La6PdPt3Ge4 (C2)

La6PdPt3Ge4 was built from La3Ni2Ge2 (Immm) by replacing Ni by Pd, then replacing 75% of the Pd by Pt in an ordered pattern.

r2SCAN: meta-GGA DFT, gave the structure
HSE06: hybrid DFT, relaxed for itself
PBEsol: plane-wave DFT, relaxed for itself

Computing times, on virtual CPUs of a shared AMD EPYC server
Method | k-points | One run
r2SCAN | 5×5×5 | 3.2 min on 2 CPUs
PBEsol | 5×5×5 | 2.8 min on 1 CPU
HSE06 | 5×5×5 | 1.7 min on 12 CPUs
One run is the wall time to compute the 14-atom cell from scratch, at fixed geometry with those k-points, plus any analysis of its bands, orbitals and charges, which differs between methods.

HSE06 tends to make a metal's bands too wide and its moments too large, so a GGA is often nearer to measurement. The density of states is a broadened average over interpolated bands, and can be 20% or more from the value at the Fermi level itself.

Formation energy (eV/atom): r2SCAN gives −1.052, HSE06 gives −1.079, PBEsol gives −0.936
Volume per atom (Å³): r2SCAN gives 25.46, HSE06 gives 25.44, PBEsol gives 24.50
Density of states within 0.4 eV of E_F (states/eV per atom): r2SCAN gives 0.72, HSE06 gives 0.57, PBEsol gives 0.86

It has no band gap in r2SCAN, and the states at the Fermi level are mainly La d and Ge p. It has none in HSE06 either.

At 0 K, the machine-learned potential PET-MAD-S 1.6 finds no imaginary vibration at the zone centre.

{"space_group": "C2 (No. 5)", "abc_angstrom": [6.186, 18.631, 6.186], "angles": [90, 90.97, 90], "sites": [["Pt", "2b", 0, 0.0717, 0.5], ["Pt", "2a", 0, 0.5702, 0], ["Pt", "2a", 0, 0.4286, 0], ["Pd", "2b", 0, 0.9293, 0.5], ["Ge", "4c", 0.251, 0.1426, 0.2492], ["Ge", "4c", 0.2499, 0.3568, 0.75], ["La", "2a", 0, 0.0008, 0], ["La", "2b", 0, 0.5009, 0.5], ["La", "4c", 0.2502, 0.3199, 0.2503], ["La", "4c", 0.2495, 0.1798, 0.7504]]}